Monoclinic CaNa2ZrS4 from first principles

CaNa2ZrS4 was modelled from CaCu2ZrS4 (Pc; itself made from NdCuSe2 by substitution) by replacing Cu by Na.

PBEsol: plane-wave DFT (Quantum ESPRESSO), gave the structure
HSE06: hybrid DFT (VASP), at the PBEsol geometry
SevenNet-l3i5: machine-learned potential, relaxed for itself

Computing times, on virtual CPUs of a shared server
Method | k-points | One run
PBEsol (Quantum ESPRESSO) | 4×4×4 | 2.5 min on 8 CPUs
HSE06 (VASP) | 3×2×2 | not given
SevenNet-l3i5 | n/a | under 1 s on 1 CPU
One run is the wall time to compute the 16-atom cell from scratch, at fixed geometry with those k-points, plus any analysis of its bands, orbitals and charges, which differs between methods.

An atom moved by 1.4 Å as the cell relaxed, so its bonds may not be those that it was built with. The cell's proportions changed by 24% as it relaxed. The formation energy's elemental references include the S8 molecule.

data_CaNa2ZrS4
_symmetry_space_group_name_H-M 'Pc'
_symmetry_Int_Tables_number 7
_cell_length_a 6.949
_cell_length_b 7.658
_cell_length_c 6.569
_cell_angle_alpha 90
_cell_angle_beta 107.28
_cell_angle_gamma 90
loop_
_atom_site_label
_atom_site_fract_x
_atom_site_fract_y
_atom_site_fract_z
S1 0.4901 0.1391 0.5747
S2 0.4651 0.3891 0.0406
S3 0.0071 0.1372 0.709
S4 0.035 0.3883 0.26
Ca1 0.7468 0.1357 0.3039
Na1 0.2388 0.1229 0.1375
Na2 0.7656 0.6204 0.3267
Zr1 0.2515 0.6419 0.1476

At 0 K, SevenNet-l3i5 finds no imaginary vibration in a supercell of 32 atoms.

Method | Band gap (eV) | Formation energy (eV/atom) | Volume per atom (Å³) | Bulk modulus (GPa)
PBEsol | 1.72 | −1.579 | 20.86 | n/a
HSE06 | 2.74 | n/a | n/a | n/a
SevenNet-l3i5 | n/a | −1.536 | 21.80 | 50

In PBEsol the gap is nearly direct; the valence edge is mainly S p; the conduction edge is mainly Zr d. mBJ in the program VASP has no result, as it failed a test of convergence.